Relaxed structures: As

Sheets with different numbers of (0001) layers were taken from layered As, stacked as in the bulk. Each sheet stands free in vacuum, and its atoms and in-plane lattice relaxed.

As (P-3m1), relaxed in r2SCAN+D3(BJ) (our DFT code):
{"group": "P-3m1", "cell": {"a": 3.582, "c": 4.509}, "sites": [["As", "2d", "1/3", "2/3", 0.1511]]}

As (P-3m1), relaxed in rVV10 (VASP):
{"group": "P-3m1", "cell": {"a": 3.694, "c": 4.441}, "sites": [["As", "2d", "1/3", "2/3", 0.1573]]}

As (P-3m1), relaxed in r2SCAN+D4 (VASP):
{"group": "P-3m1", "cell": {"a": 3.586, "c": 4.55}, "sites": [["As", "2d", "1/3", "2/3", 0.1502]]}

A sheet of As (P-3m1), 1 layer, relaxed in r2SCAN+D3(BJ) (our DFT code):
2
Lattice="3.563 0 0 -1.7815 3.0857 0 0 0 14.387" pbc="T T F"
As 1.782 1.029 6.508
As 0 2.057 7.879

A sheet of As (P-3m1), 1 layer, relaxed in rVV10 (VASP):
2
Lattice="3.6486 0 0 -1.8243 3.1598 0 0 0 14.387" pbc="T T F"
As 1.824 1.053 6.488
As 0 2.107 7.899

A sheet of As (P-3m1), 1 layer, relaxed in r2SCAN+D4 (VASP):
2
Lattice="3.5632 0 0 -1.7816 3.0858 0 0 0 14.387" pbc="T T F"
As 1.782 1.029 6.506
As 0 2.057 7.881

A sheet of As (P-3m1), 2 layers, relaxed in r2SCAN+D3(BJ) (our DFT code):
4
Lattice="3.5688 0 0 -1.7844 3.0907 0 0 0 18.8124" pbc="T T F"
As 1.784 1.03 6.396
As 0 2.06 7.766
As 1.784 1.03 11.047
As 0 2.06 12.416

A sheet of As (P-3m1), 2 layers, relaxed in rVV10 (VASP):
4
Lattice="3.6649 0 0 -1.8324 3.1739 0 0 0 18.8124" pbc="T T F"
As 1.832 1.058 6.406
As 0 2.116 7.814
As 1.832 1.058 10.999
As 0 2.116 12.407

A sheet of As (P-3m1), 2 layers, relaxed in r2SCAN+D4 (VASP):
4
Lattice="3.5701 0 0 -1.785 3.0918 0 0 0 18.8124" pbc="T T F"
As 1.785 1.031 6.376
As 0 2.061 7.75
As 1.785 1.031 11.063
As 0 2.061 12.437

A sheet of As (P-3m1), 4 layers, relaxed in r2SCAN+D3(BJ) (our DFT code):
8
Lattice="3.5729 0 0 -1.7864 3.0942 0 0 0 27.6634" pbc="T T F"
As 1.786 1.031 6.223
As 0 2.063 7.591
As 1.786 1.031 10.846
As 0 2.063 12.214
As 1.786 1.031 15.449
As 0 2.063 16.817
As 1.786 1.031 20.072
As 0 2.063 21.441

A sheet of As (P-3m1), 4 layers, relaxed in rVV10 (VASP):
8
Lattice="3.6806 0 0 -1.8403 3.1875 0 0 0 27.6634" pbc="T T F"
As 1.84 1.062 6.408
As 0 2.125 7.81
As 1.84 1.062 10.905
As 0 2.125 12.305
As 1.84 1.062 15.358
As 0 2.125 16.758
As 1.84 1.062 19.853
As 0 2.125 21.256

A sheet of As (P-3m1), 4 layers, relaxed in r2SCAN+D4 (VASP):
8
Lattice="3.5747 0 0 -1.7874 3.0958 0 0 0 27.6634" pbc="T T F"
As 1.787 1.032 6.137
As 0 2.064 7.51
As 1.787 1.032 10.81
As 0 2.064 12.183
As 1.787 1.032 15.48
As 0 2.064 16.853
As 1.787 1.032 20.153
As 0 2.064 21.526
